Relaxed structures: Sn2Cd2SSe3

The amount of Ga in Sn2Cd2SSe3 was varied, by putting it in place of one Cd atom (next to 6 Se) in cells of 32 and 16 atoms. In each cell the atoms and the lattice relaxed.

Ga substituting for Cd (next to 6 Se) in Sn2Cd2SSe3 (Pm), 12.5% Ga, relaxed in rev-vdW-DF2 (VASP):
32
Lattice="8.2333 0 0 -4.1167 -0.0227 8.216 0 -11.5744 -4.1313" pbc="T T T"
Sn 2.058 -10.183 -3.102
Sn 6.175 -10.22 -3.09
S 0 -10.265 -1.051
S 4.117 -10.265 -1.051
Sn 0.007 -7.19 -1.042
Sn 4.11 -7.19 -1.042
Se -0.013 -4.278 -1.021
Se 4.13 -4.278 -1.021
Sn -2.058 -10.239 1.011
Sn 2.058 -10.223 1.011
Se 2.058 -7.182 1.019
Se 6.175 -7.161 1.013
Cd 2.058 -4.301 1.045
Cd 6.175 -4.312 0.992
Se 2.058 -1.506 1.004
Se 6.175 -1.513 1.029
S 0 -10.264 3.052
S 4.117 -10.264 3.052
Sn -0.009 -7.202 3.07
Sn 4.126 -7.202 3.07
Se 0.021 -4.281 3.057
Se 4.096 -4.281 3.057
Cd 0.004 -1.429 3.077
Cd 4.113 -1.429 3.077
Se -2.058 -7.169 5.125
Se 2.058 -7.179 5.121
Ga -2.058 -4.284 5.122
Cd 2.058 -4.331 5.13
Se -2.058 -1.508 5.13
Se 2.058 -1.547 5.137
Cd -0.002 -1.438 7.187
Cd 4.119 -1.438 7.187

Ga substituting for Cd (next to 6 Se) in Sn2Cd2SSe3 (Pm), 25% Ga, relaxed in rev-vdW-DF2 (VASP):
16
Lattice="-4.1355 0.0144 -4.1077 -4.1355 -0.0144 4.1077 0 11.5374 -4.093" pbc="T T T"
Se -4.173 7.287 -5.16
Sn -4.142 4.374 -5.144
Cd -4.124 10.129 -5.112
Se -6.203 4.419 -3.088
Se -2.068 4.459 -3.114
Se -6.203 10.019 -3.059
Se -2.068 10 -3.094
Cd -6.203 7.246 -3.031
Ga -2.068 7.283 -2.943
Se -4.098 7.273 -1.052
S -4.258 1.312 -1.035
Sn -4.129 4.359 -1.036
Cd -4.147 10.115 -1.004
Sn -6.203 1.403 0.964
Sn -2.068 1.323 1.092
S -4.013 1.297 3.073
